Relaxed structures: BeSO4

A uniaxial stress strained BeSO4 along [110]. Positive strain is tensile. The atoms and the rest of the lattice relaxed, so that the only stress is the imposed one.

BeSO4 (I-4), relaxed in PBE+D3(BJ) (Quantum ESPRESSO):
{"group": "I-4", "cell": {"a": 4.475, "c": 6.965}, "sites": [["Be", "2d", 0, 0.5, 0.75], ["O", "8g", 0.1439, 0.2341, 0.8799], ["S", "2a", 0, 0, 0]]}

BeSO4 (I-4), -1% uniaxial strain along [110], relaxed in PBEsol (VASP):
{"group": "C2", "cell": {"a": 6.348, "b": 6.946, "c": 4.506, "beta": 134.74}, "sites": [["Be", "2b", 0, 0.7503, 0.5], ["O", "4c", 0.1359, 0.8801, 0.9008], ["O", "4c", 0.2336, 0.1197, 0.3685], ["S", "2a", 0, 0.0001, 0]]}

BeSO4 (I-4), -1% uniaxial strain along [110], relaxed in PBE+D3(BJ) (Quantum ESPRESSO):
{"group": "C2", "cell": {"a": 6.266, "b": 6.99, "c": 4.446, "beta": 134.7}, "sites": [["Be", "2b", 0, 0.7502, 0.5], ["O", "4c", 0.1465, 0.8801, 0.9112], ["O", "4c", 0.2335, 0.1198, 0.3791], ["S", "2a", 0, 0.0001, 0]]}

BeSO4 (I-4), -2% uniaxial strain along [110], relaxed in PBEsol (VASP):
{"group": "C2", "cell": {"a": 6.284, "b": 6.969, "c": 4.478, "beta": 134.48}, "sites": [["Be", "2b", 0, 0.7505, 0.5], ["O", "4c", 0.1388, 0.8802, 0.9027], ["O", "4c", 0.233, 0.1194, 0.3699], ["S", "2a", 0, 0.0002, 0]]}

BeSO4 (I-4), -2% uniaxial strain along [110], relaxed in PBE+D3(BJ) (Quantum ESPRESSO):
{"group": "C2", "cell": {"a": 6.202, "b": 7.014, "c": 4.419, "beta": 134.43}, "sites": [["Be", "2b", 0, 0.7504, 0.5], ["O", "4c", 0.1492, 0.8802, 0.9128], ["O", "4c", 0.2328, 0.1194, 0.3802], ["S", "2a", 0, 0.0002, 0]]}

BeSO4 (I-4), -3% uniaxial strain along [110], relaxed in PBEsol (VASP):
{"group": "C2", "cell": {"a": 6.22, "b": 6.992, "c": 4.451, "beta": 134.2}, "sites": [["Be", "2b", 0, 0.7508, 0.5], ["O", "4c", 0.1417, 0.8804, 0.9045], ["O", "4c", 0.2324, 0.1191, 0.3712], ["S", "2a", 0, 0.0002, 0]]}

BeSO4 (I-4), -3% uniaxial strain along [110], relaxed in PBE+D3(BJ) (Quantum ESPRESSO):
{"group": "C2", "cell": {"a": 6.139, "b": 7.04, "c": 4.392, "beta": 134.15}, "sites": [["Be", "2b", 0, 0.7507, 0.5], ["O", "4c", 0.1518, 0.8804, 0.9143], ["O", "4c", 0.2321, 0.1191, 0.3812], ["S", "2a", 0, 0.0003, 0]]}

BeSO4 (I-4), -3% uniaxial strain along [110], relaxed in r2SCAN (VASP):
{"group": "C2", "cell": {"a": 6.162, "b": 6.984, "c": 4.41, "beta": 134.2}, "sites": [["Be", "2b", 0, 0.7507, 0.5], ["O", "4c", 0.1442, 0.8808, 0.9078], ["O", "4c", 0.2314, 0.1187, 0.3726], ["S", "2a", 0, 0.0002, 0]]}

BeSO4 (I-4), -3% uniaxial strain along [110], other dimensions held, relaxed in PBEsol (VASP):
{"group": "C2", "cell": {"a": 6.22, "b": 6.923, "c": 4.467, "beta": 134.13}, "sites": [["Be", "2b", 0, 0.7512, 0.5], ["O", "4c", 0.1427, 0.8797, 0.9058], ["O", "4c", 0.2315, 0.1196, 0.3706], ["S", "2a", 0, 0.0002, 0]]}

BeSO4 (I-4), -3% uniaxial strain along [110], other dimensions held, relaxed in PBE+D3(BJ) (Quantum ESPRESSO):
{"group": "C2", "cell": {"a": 6.139, "b": 6.965, "c": 4.409, "beta": 134.13}, "sites": [["Be", "2b", 0, 0.7512, 0.5], ["O", "4c", 0.153, 0.8796, 0.9158], ["O", "4c", 0.2313, 0.1197, 0.3809], ["S", "2a", 0, 0.0002, 0]]}
